Relaxed structures: Hf2SSe3

Biaxial strain was applied to Hf2SSe3 in the (0001) plane. Positive strain is tensile. The atoms and the rest of the lattice relaxed, so that the only stress is the imposed one.

Hf2SSe3 (P3m1), relaxed in PBE+D3(BJ):
{"group": "P3m1", "cell": {"a": 3.692, "c": 12.016}, "sites": [["Hf", "1a", 0, 0, 0.0085], ["Hf", "1a", 0, 0, 0.4979], ["S", "1b", "1/3", "2/3", 0.1242], ["Se", "1b", "1/3", "2/3", 0.6309], ["Se", "1c", "2/3", "1/3", 0.365], ["Se", "1c", "2/3", "1/3", 0.8735]]}

Hf2SSe3 (P3m1), -0.5% biaxial strain in the (0001) plane, relaxed in PBE+D3(BJ):
{"group": "P3m1", "cell": {"a": 3.673, "c": 12.04}, "sites": [["Hf", "1a", 0, 0, 0.0084], ["Hf", "1a", 0, 0, 0.4979], ["S", "1b", "1/3", "2/3", 0.1247], ["Se", "1b", "1/3", "2/3", 0.6313], ["Se", "1c", "2/3", "1/3", 0.3646], ["Se", "1c", "2/3", "1/3", 0.8731]]}

Hf2SSe3 (P3m1), -1% biaxial strain in the (0001) plane, relaxed in PBE+D3(BJ):
{"group": "P3m1", "cell": {"a": 3.655, "c": 12.062}, "sites": [["Hf", "1a", 0, 0, 0.0084], ["Hf", "1a", 0, 0, 0.4979], ["S", "1b", "1/3", "2/3", 0.1252], ["Se", "1b", "1/3", "2/3", 0.6316], ["Se", "1c", "2/3", "1/3", 0.3642], ["Se", "1c", "2/3", "1/3", 0.8727]]}

Hf2SSe3 (P3m1), -1.5% biaxial strain in the (0001) plane, relaxed in PBE+D3(BJ):
{"group": "P3m1", "cell": {"a": 3.636, "c": 12.083}, "sites": [["Hf", "1a", 0, 0, 0.0083], ["Hf", "1a", 0, 0, 0.4979], ["S", "1b", "1/3", "2/3", 0.1257], ["Se", "1b", "1/3", "2/3", 0.632], ["Se", "1c", "2/3", "1/3", 0.3638], ["Se", "1c", "2/3", "1/3", 0.8723]]}

Hf2SSe3 (P3m1), -1.5% biaxial strain in the (0001) plane, other dimensions held, relaxed in PBE+D3(BJ):
{"group": "P3m1", "cell": {"a": 3.636, "c": 12.017}, "sites": [["Hf", "1a", 0, 0, 0.0084], ["Hf", "1a", 0, 0, 0.4979], ["S", "1b", "1/3", "2/3", 0.1263], ["Se", "1b", "1/3", "2/3", 0.6326], ["Se", "1c", "2/3", "1/3", 0.3631], ["Se", "1c", "2/3", "1/3", 0.8717]]}
